Relaxed structures: Ti2NbN3

Films of Ti2NbN3 with (001) faces were cut to different thicknesses. Each has the bulk's composition, and bare surfaces. Indices refer to the conventional cell of the ordered crystal (Immm). On the cubic axes of the simpler crystal in which Ti and Nb aren't told apart, (001) is of the type {110}. The in-plane lattice was held at the bulk's, and all atoms relaxed.

The (001) surface of Ti2NbN3 (Immm), 4.6 Å film, relaxed in PBE (VASP):
6
Lattice="4.3114 0 0 0 3.0407 0 0 0 16.1923" pbc="T T F"
N 0 1.52 6.578
Ti 2.156 1.52 6.752
Nb 0 0 8.096
N 2.156 0 8.096
Ti 2.156 1.52 9.44
N 0 1.52 9.614

The (001) surface of Ti2NbN3 (Immm), 9.2 Å film, relaxed in PBE (VASP):
12
Lattice="4.3114 0 0 0 3.0407 0 0 0 20.7724" pbc="T T F"
N 0 1.52 6.562
Ti 2.156 1.52 6.772
Nb 0 0 8.024
N 2.156 0 8.083
Ti 2.156 1.52 9.596
N 0 1.52 9.687
N 2.156 0 11.086
Ti 0 0 11.176
N 0 1.52 12.689
Nb 2.156 1.52 12.749
Ti 0 0 14.001
N 2.156 0 14.21

The (001) surface of Ti2NbN3 (Immm), 13.7 Å film, relaxed in PBE (VASP):
18
Lattice="4.3114 0 0 0 3.0407 0 0 0 25.3524" pbc="T T F"
N 0 1.52 6.556
Ti 2.156 1.52 6.76
Nb 0 0 8.026
N 2.156 0 8.077
Ti 2.156 1.52 9.59
N 0 1.52 9.683
N 2.156 0 11.067
Ti 0 0 11.193
N 0 1.52 12.676
Nb 2.156 1.52 12.676
Ti 0 0 14.16
N 2.156 0 14.285
N 0 1.52 15.669
Ti 2.156 1.52 15.762
Nb 0 0 17.326
N 2.156 0 17.276
Ti 2.156 1.52 18.592
N 0 1.52 18.796

The (001) surface of Ti2NbN3 (Immm), 18.3 Å film, relaxed in PBE (VASP):
24
Lattice="4.3114 0 0 0 3.0407 0 0 0 29.9324" pbc="T T F"
N 0 1.52 6.563
Ti 2.156 1.52 6.769
Nb 0 0 8.03
N 2.156 0 8.085
Ti 2.156 1.52 9.598
N 0 1.52 9.688
N 2.156 0 11.079
Ti 0 0 11.176
N 0 1.52 12.678
Nb 2.156 1.52 12.691
Ti 0 0 14.175
N 2.156 0 14.28
N 0 1.52 15.653
Ti 2.156 1.52 15.757
Nb 0 0 17.242
N 2.156 0 17.254
Ti 2.156 1.52 18.756
N 0 1.52 18.854
N 2.156 0 20.244
Ti 0 0 20.335
N 0 1.52 21.848
Nb 2.156 1.52 21.902
Ti 0 0 23.163
N 2.156 0 23.369
